Relaxed structures from a DFT study of Ga on Al's site in AlF3 (R-3c)

They can include metastable forms and reference structures, such as a clean host or a free molecule. Learned potentials proposed many of the starting structures, and made any amorphous part.

A periodic cell (Al15F48Ga, charge -2), relaxed in HSE06:
64
Lattice="-4.884 -8.4593 0 -9.768 0 0 -4.884 -2.8198 -8.323" pbc="T T T"
Al -12.167 -7.076 -8.304
Al -7.311 -7.009 -8.286
Ga -5.338 -3.094 -7.912
F -13.422 -4.102 -7.355
F -14.404 -9.803 -7.349
F -11.157 -8.132 -7.276
F -8.745 -7.392 -7.274
F -6.954 -5.592 -7.295
F -8.815 -3.941 -7.293
F -11.136 -3.194 -7.257
F -9.265 -9.857 -7.183
F -16.082 -8.034 -7.212
F -13.593 -7.408 -7.248
F -11.651 -5.733 -7.231
F -12.184 -10.581 -6.933
Al -7.219 -3.872 -6.396
Al -14.643 -8.455 -6.233
Al -9.736 -8.495 -6.231
Al -12.143 -4.276 -6.244
F -15.655 -9.52 -5.196
F -13.241 -8.873 -5.201
F -15.019 -7.054 -5.185
F -10.16 -7.081 -5.191
F -13.175 -5.306 -5.169
F -8.338 -5.305 -5.22
F -10.762 -4.586 -5.158
F -5.862 -4.557 -5.213
F -12.613 -2.828 -5.229
F -10.737 -9.526 -5.115
F -8.306 -8.79 -5.144
F -7.738 -2.994 -4.864
Al -9.693 -5.664 -4.178
Al -4.88 -5.61 -4.178
Al -12.182 -1.441 -4.161
Al -7.318 -1.433 -4.137
F -11.806 -8.437 -3.181
F -11.174 -2.578 -3.213
F -6.881 -8.498 -3.115
F -8.698 -6.734 -3.118
F -13.62 -6.636 -3.126
F -11.143 -6.025 -3.118
F -6.303 -5.98 -3.143
F -9.321 -4.28 -3.075
F -4.465 -4.205 -3.125
F -8.732 -1.761 -3.089
F -3.831 -1.776 -3.106
F -6.274 -2.424 -3.037
Al -7.272 -7.067 -2.061
Al -9.746 -2.856 -2.089
Al -4.86 -2.822 -2.059
Al -12.23 -7.076 -2.048
F -10.266 -1.481 -1.228
F -13.16 -8.113 -1.081
F -8.345 -8.134 -1.068
F -10.736 -7.436 -1.092
F -5.901 -7.348 -1.059
F -3.435 -3.17 -1.052
F -12.559 -5.608 -1.02
F -7.741 -5.636 -1.038
F -10.756 -3.92 -1.024
F -5.865 -3.912 -1.042
F -8.309 -3.202 -1.015
F -5.274 -1.43 -1.024
Al -4.867 -0.001 0

A periodic cell (Al15F48Ga, charge -2), relaxed in DD-RSH-CAM:
64
Lattice="-4.884 -8.4593 0 -9.768 0 0 -4.884 -2.8198 -8.323" pbc="T T T"
Al -12.171 -7.082 -8.304
Al -7.302 -7.022 -8.286
Al -9.745 -2.827 -8.32
Ga -5.356 -3.118 -7.918
F -14.499 -9.837 -7.323
F -11.093 -8.041 -7.289
F -13.524 -7.538 -7.25
F -8.67 -7.537 -7.277
F -7.075 -5.62 -7.299
F -13.406 -3.93 -7.344
F -8.77 -3.88 -7.314
F -11.086 -3.3 -7.263
F -9.413 -9.901 -7.159
F -15.992 -7.948 -7.231
F -11.802 -5.722 -7.229
F -12.219 -10.577 -6.925
Al -7.208 -3.863 -6.41
Al -14.631 -8.476 -6.232
Al -9.743 -8.506 -6.229
Al -12.159 -4.262 -6.246
F -15.722 -9.42 -5.198
F -13.305 -8.983 -5.184
F -14.882 -7.074 -5.18
F -10.047 -7.068 -5.213
F -13.249 -5.191 -5.191
F -8.406 -5.183 -5.224
F -10.834 -4.679 -5.154
F -5.935 -4.698 -5.22
F -12.496 -2.821 -5.223
F -10.803 -9.417 -5.119
F -8.374 -8.893 -5.133
F -7.578 -2.984 -4.861
Al -9.69 -5.652 -4.185
Al -4.883 -5.619 -4.186
Al -12.182 -1.438 -4.156
Al -7.31 -1.428 -4.132
F -11.914 -8.423 -3.188
F -11.102 -2.461 -3.204
F -6.991 -8.508 -3.103
F -8.631 -6.634 -3.136
F -13.531 -6.508 -3.14
F -11.065 -6.117 -3.115
F -6.223 -6.111 -3.133
F -9.419 -4.268 -3.079
F -4.612 -4.204 -3.133
F -8.664 -1.86 -3.077
F -3.763 -1.89 -3.099
F -6.209 -2.299 -3.028
Al -12.211 -7.064 -2.059
Al -7.277 -7.075 -2.061
Al -9.738 -2.847 -2.082
Al -4.861 -2.825 -2.058
F -10.111 -1.452 -1.2
F -13.224 -7.99 -1.11
F -8.406 -8.027 -1.071
F -10.791 -7.537 -1.08
F -7.623 -5.63 -1.055
F -3.505 -3.302 -1.051
F -5.973 -7.471 -1.035
F -12.418 -5.614 -1.021
F -10.815 -3.8 -1.036
F -5.933 -3.803 -1.034
F -8.375 -3.292 -0.994
F -5.151 -1.432 -1.029
